Computed properties of CaVNO2 (I4/mcm)

CaVNO2 was built from CaTaNO2 (I4/mcm) by replacing Ta by V.

How was it computed?
We optimised the atoms and lattice with plane-wave r2SCAN in VASP, keeping the symmetry. For comparison we relaxed it with the machine-learned potential PET-OMat-S and GAM (VASP).

Computing times, on virtual CPUs of a shared Intel Xeon server
Method | k-points | One run
r2SCAN (VASP) | 8×8×8 | not given
GAM (VASP) | 8×8×8 | not given
HSE06 (VASP) | 8×8×8 | not given
PET-OMat-S | n/a | under 1 s on 1 CPU
PBEsol+DMFT (w2dynamics) | 8×8×8 | 12 min on 8 CPUs
One run is the wall time to compute the 10-atom cell from scratch, at fixed geometry with those k-points, plus any analysis of its bands, orbitals and charges, which differs between methods. HSE06 (VASP) takes its exact exchange from every second k-point along each axis. DMFT's k-points and times are for primitive cells, which can have fewer atoms, and one run covers its bands and all the iterations of its loop.

A machine-learned potential finds that this structure, once disturbed, distorts and gains at least 107 meV per atom. GAM is a nonseparable gradient functional of the Minnesota family, made for molecules, including those with transition metals. The density of states is a broadened average over interpolated bands, and can be 20% or more from the value at the Fermi level itself.

Where are the atoms?
The crystal is tetragonal (I4/mcm). Its primitive cell in extended XYZ format, in Å:
10
Lattice="-2.6452 2.6452 3.8074 2.6452 -2.6452 3.8074 2.6452 2.6452 -3.8074" pbc="T T T"
N 0 0 1.904
N 0 0 5.711
O 1.033 3.679 0
O 1.612 -1.033 3.807
O 1.612 1.033 0
O 1.033 1.612 3.807
Ca 0 2.645 1.904
Ca 2.645 0 1.904
V 0 0 0
V 0 0 3.807

What does the calculation predict?
Formation energy (eV/atom): r2SCAN gives −2.278, GAM gives −1.503
Volume per atom (Å³): r2SCAN gives 10.66, PET-OMat-S gives 11.06, GAM gives 11.12
Bulk modulus (GPa): PET-OMat-S gives 178
Density of states at E_F (states/eV per atom): r2SCAN gives 0.10, GAM gives 0.18

It has no band gap in r2SCAN, and the states at the Fermi level are mainly V d, N p and O p. Dynamical mean-field theory (PBEsol+DMFT in w2dynamics; U = 5.8 eV and J = 0.64 eV on V d; a static U of 6 eV on N p and 8 eV on O p) describes the paramagnet at 600 K. Such results depend on U and J, and some true Mott insulators stay metals. The paramagnet is a semimetal, or has a gap too narrow to survive at this temperature. It has no large unscreened d moment.

What is known of its stability?
At 0 K, PET-OMat-S finds it unstable, with imaginary vibration at the zone centre (down to 573i cm⁻¹).